Crystal record: HfZrW2Mo2 (Imm2)

The starting structure is that of ZrW2 (Fd-3m), with 1/2 of the Zr replaced by Hf and 1/2 of the W replaced by Mo in one ordered arrangement.

How was it computed?
Structure relaxed by PBEsol in the program VASP. Relaxed separately: the machine-learned potential PET-MAD-S 1.6.

Computing times, on virtual CPUs of a shared server
Method | k-points | One run
PBEsol (VASP) | 10×10×10 | 3.4 min on 2 CPUs
LAK (VASP) | 10×10×10 | 4.9 min on 6 CPUs
PET-MAD-S 1.6 | n/a | under 1 s on 1 CPU
One run is the wall time to compute the 6-atom cell from scratch, at fixed geometry with those k-points, plus any analysis of its bands, orbitals and charges, which differs between methods.

The density of states is a broadened average over interpolated bands, and can be 20% or more from the value at the Fermi level itself.

Where are the atoms?
The crystal is orthorhombic (Imm2). Its primitive cell in JSON:
{"lattice_angstrom": [[-2.678, 2.653, 3.7689], [2.678, -2.653, 3.7689], [2.678, 2.653, -3.7689]], "species": ["Zr", "Mo", "Mo", "Hf", "W", "W"], "fractional": [[0.2499, 0.7499, 0.5], [0.625, 0.375, 0.25], [0.125, 0.375, 0.75], [0.0001, 0.0001, 0.0], [0.625, 0.8751, 0.2501], [0.625, 0.3749, 0.7499]]}

What does the calculation predict?
Method | Formation energy (eV/atom) | Volume per atom (Å³) | Bulk modulus (GPa) | Density of states at E_F (states/eV per atom)
PBEsol | −0.147 | 17.85 | n/a | 0.48
PET-MAD-S 1.6 | −0.136 | 18.19 | 173 | n/a

It has no band gap in PBEsol.

What is known of its stability?
At 0 K, PET-MAD-S 1.6 finds no imaginary vibration in a supercell of 48 atoms.